Relaxed structures: Cr3C2

In Cr3C2, one C atom in 12 (6-fold site) was replaced by N or Si. All runs used one cell of 30 atoms, in which the atoms and the lattice relaxed.

Cr3C2 (Cmcm), relaxed in r2SCAN+rVV10:
{"group": "Cmcm", "cell": {"a": 2.804, "b": 9.152, "c": 6.831}, "sites": [["C", "4a", 0, 0, 0], ["C", "4c", 0, 0.2559, 0.75], ["Cr", "4c", 0, 0.0989, 0.25], ["Cr", "8f", 0, 0.3567, 0.0702]]}

Cr3C2 (Cmcm), relaxed in HSE12s:
{"group": "Cmcm", "cell": {"a": 2.767, "b": 9.124, "c": 6.697}, "sites": [["C", "4a", 0, 0, 0], ["C", "4c", 0, 0.2548, 0.75], ["Cr", "4c", 0, 0.1006, 0.25], ["Cr", "8f", 0, 0.3572, 0.0671]]}

N substituting for C (6-fold site) in Cr3C2 (Cmcm), 1 in 12, relaxed in r2SCAN:
{"group": "C2/m", "cell": {"a": 9.172, "b": 8.409, "c": 6.837, "beta": 90.51}, "sites": [["C", "2c", 0, 0, 0.5], ["C", "4g", 0, 0.3321, 0], ["C", "4h", 0, 0.333, 0.5], ["C", "4i", 0.2449, 0.5, 0.7465], ["C", "8j", 0.2445, 0.1671, 0.7478], ["Cr", "4i", 0.0987, 0, 0.7538], ["Cr", "4i", 0.1425, 0.5, 0.4308], ["Cr", "4i", 0.1426, 0.5, 0.0752], ["Cr", "8j", 0.099, 0.3337, 0.752], ["Cr", "8j", 0.1429, 0.166, 0.4341], ["Cr", "8j", 0.1462, 0.1662, 0.0735], ["N", "2a", 0, 0, 0]]}

N substituting for C (6-fold site) in Cr3C2 (Cmcm), 1 in 12, relaxed in PBEsol:
{"group": "C2/m", "cell": {"a": 9.111, "b": 8.348, "c": 6.828, "beta": 90.49}, "sites": [["C", "2c", 0, 0, 0.5], ["C", "4g", 0, 0.3323, 0], ["C", "4h", 0, 0.3332, 0.5], ["C", "4i", 0.247, 0.5, 0.746], ["C", "8j", 0.2468, 0.167, 0.7475], ["Cr", "4i", 0.0985, 0, 0.7535], ["Cr", "4i", 0.1428, 0.5, 0.0737], ["Cr", "4i", 0.1428, 0.5, 0.4309], ["Cr", "8j", 0.099, 0.3336, 0.7516], ["Cr", "8j", 0.1431, 0.1662, 0.4333], ["Cr", "8j", 0.1453, 0.1659, 0.0724], ["N", "2a", 0, 0, 0]]}

N substituting for C (6-fold site) in Cr3C2 (Cmcm), 1 in 12, relaxed in r2SCAN+rVV10:
{"group": "C2/m", "cell": {"a": 9.153, "b": 8.393, "c": 6.825, "beta": 90.51}, "sites": [["C", "2c", 0, 0, 0.5], ["C", "4g", 0, 0.332, 0], ["C", "4h", 0, 0.3331, 0.5], ["C", "4i", 0.2451, 0.5, 0.7466], ["C", "8j", 0.2447, 0.1671, 0.7479], ["Cr", "4i", 0.0984, 0, 0.7537], ["Cr", "4i", 0.1427, 0.5, 0.075], ["Cr", "4i", 0.1428, 0.5, 0.4307], ["Cr", "8j", 0.0988, 0.3337, 0.752], ["Cr", "8j", 0.1431, 0.166, 0.4341], ["Cr", "8j", 0.1463, 0.1662, 0.0734], ["N", "2a", 0, 0, 0]]}

N substituting for C (6-fold site) in Cr3C2 (Cmcm), 1 in 12, relaxed in HSE06 (doubtful: the cells may differ in a second way, such as a distortion that only some of them made, so their differences needn't come from the stated change):
{"group": "C2/m", "cell": {"a": 9.126, "b": 8.308, "c": 6.771, "beta": 91.05}, "sites": [["C", "2c", 0, 0, 0.5], ["C", "4g", 0, 0.3312, 0], ["C", "4h", 0, 0.3328, 0.5], ["C", "4i", 0.2464, 0.5, 0.7428], ["C", "8j", 0.2456, 0.1673, 0.7471], ["Cr", "4i", 0.0992, 0, 0.7559], ["Cr", "4i", 0.1422, 0.5, 0.4371], ["Cr", "4i", 0.1433, 0.5, 0.0821], ["Cr", "8j", 0.0993, 0.3338, 0.7545], ["Cr", "8j", 0.1433, 0.1656, 0.4427], ["Cr", "8j", 0.1485, 0.166, 0.0785], ["N", "2a", 0, 0, 0]]}

N substituting for C (6-fold site) in Cr3C2 (Cmcm), 1 in 12, relaxed in HSE12s (doubtful: the cells may differ in a second way, such as a distortion that only some of them made, so their differences needn't come from the stated change):
{"group": "C2/m", "cell": {"a": 9.116, "b": 8.273, "c": 6.733, "beta": 90.95}, "sites": [["C", "2c", 0, 0, 0.5], ["C", "4g", 0, 0.3304, 0], ["C", "4h", 0, 0.3322, 0.5], ["C", "4i", 0.2488, 0.5, 0.7397], ["C", "8j", 0.2449, 0.1677, 0.7488], ["Cr", "4i", 0.1001, 0, 0.7568], ["Cr", "4i", 0.1403, 0.5, 0.4399], ["Cr", "4i", 0.1418, 0.5, 0.0878], ["Cr", "8j", 0.1005, 0.3354, 0.755], ["Cr", "8j", 0.143, 0.1653, 0.4485], ["Cr", "8j", 0.1491, 0.1663, 0.0789], ["N", "2a", 0, 0, 0]]}

Si substituting for C (6-fold site) in Cr3C2 (Cmcm), 1 in 12, relaxed in r2SCAN:
{"group": "C2/m", "cell": {"a": 9.3, "b": 8.537, "c": 6.967, "beta": 91.46}, "sites": [["C", "2c", 0, 0, 0.5], ["C", "4g", 0, 0.3374, 0], ["C", "4h", 0, 0.3332, 0.5], ["C", "4i", 0.2372, 0.5, 0.7523], ["C", "8j", 0.2474, 0.1649, 0.7277], ["Cr", "4i", 0.1124, 0, 0.7324], ["Cr", "4i", 0.1408, 0.5, 0.4463], ["Cr", "4i", 0.1449, 0.5, 0.0722], ["Cr", "8j", 0.0974, 0.3293, 0.7532], ["Cr", "8j", 0.1412, 0.1698, 0.4331], ["Cr", "8j", 0.1543, 0.1865, 0.0884], ["Si", "2a", 0, 0, 0]]}

Si substituting for C (6-fold site) in Cr3C2 (Cmcm), 1 in 12, relaxed in PBEsol:
{"group": "C2/m", "cell": {"a": 9.259, "b": 8.459, "c": 6.951, "beta": 91.5}, "sites": [["C", "2c", 0, 0, 0.5], ["C", "4g", 0, 0.3364, 0], ["C", "4h", 0, 0.3326, 0.5], ["C", "4i", 0.241, 0.5, 0.7503], ["C", "8j", 0.25, 0.1652, 0.7279], ["Cr", "4i", 0.1127, 0, 0.7322], ["Cr", "4i", 0.1407, 0.5, 0.4449], ["Cr", "4i", 0.1445, 0.5, 0.0732], ["Cr", "8j", 0.0971, 0.3296, 0.7532], ["Cr", "8j", 0.1417, 0.1688, 0.4341], ["Cr", "8j", 0.1554, 0.1859, 0.0858], ["Si", "2a", 0, 0, 0]]}

Si substituting for C (6-fold site) in Cr3C2 (Cmcm), 1 in 12, relaxed in r2SCAN+rVV10:
{"group": "C2/m", "cell": {"a": 9.287, "b": 8.516, "c": 6.955, "beta": 91.41}, "sites": [["C", "2c", 0, 0, 0.5], ["C", "4g", 0, 0.3369, 0], ["C", "4h", 0, 0.333, 0.5], ["C", "4i", 0.2371, 0.5, 0.7524], ["C", "8j", 0.2477, 0.1648, 0.728], ["Cr", "4i", 0.1121, 0, 0.7326], ["Cr", "4i", 0.141, 0.5, 0.4462], ["Cr", "4i", 0.145, 0.5, 0.0722], ["Cr", "8j", 0.097, 0.329, 0.7532], ["Cr", "8j", 0.1415, 0.1696, 0.433], ["Cr", "8j", 0.1549, 0.186, 0.088], ["Si", "2a", 0, 0, 0]]}

Si substituting for C (6-fold site) in Cr3C2 (Cmcm), 1 in 12, relaxed in HSE06:
{"group": "C2/m", "cell": {"a": 9.263, "b": 8.433, "c": 6.903, "beta": 91.68}, "sites": [["C", "2c", 0, 0, 0.5], ["C", "4g", 0, 0.3358, 0], ["C", "4h", 0, 0.334, 0.5], ["C", "4i", 0.233, 0.5, 0.7605], ["C", "8j", 0.2494, 0.3366, 0.274], ["Cr", "4i", 0.1142, 0, 0.7341], ["Cr", "4i", 0.1422, 0.5, 0.4541], ["Cr", "4i", 0.1451, 0.5, 0.0708], ["Cr", "8j", 0.0976, 0.3256, 0.7541], ["Cr", "8j", 0.1406, 0.1707, 0.4369], ["Cr", "8j", 0.1567, 0.1851, 0.0906], ["Si", "2a", 0, 0, 0]]}

Si substituting for C (6-fold site) in Cr3C2 (Cmcm), 1 in 12, relaxed in HSE12s (doubtful: this method may have relaxed the cell to another structure than the given one):
{"group": "C2/m", "cell": {"a": 9.347, "b": 8.416, "c": 6.882, "beta": 91.63}, "sites": [["C", "2c", 0, 0, 0.5], ["C", "4g", 0, 0.3375, 0], ["C", "4h", 0, 0.3318, 0.5], ["C", "4i", 0.2483, 0, 0.2612], ["C", "8j", 0.2487, 0.1686, 0.7347], ["Cr", "4i", 0.1219, 0, 0.7307], ["Cr", "4i", 0.1304, 0.5, 0.0921], ["Cr", "4i", 0.1375, 0.5, 0.4531], ["Cr", "8j", 0.1069, 0.3406, 0.7486], ["Cr", "8j", 0.1404, 0.1684, 0.4483], ["Cr", "8j", 0.1491, 0.1869, 0.0809], ["Si", "2a", 0, 0, 0]]}
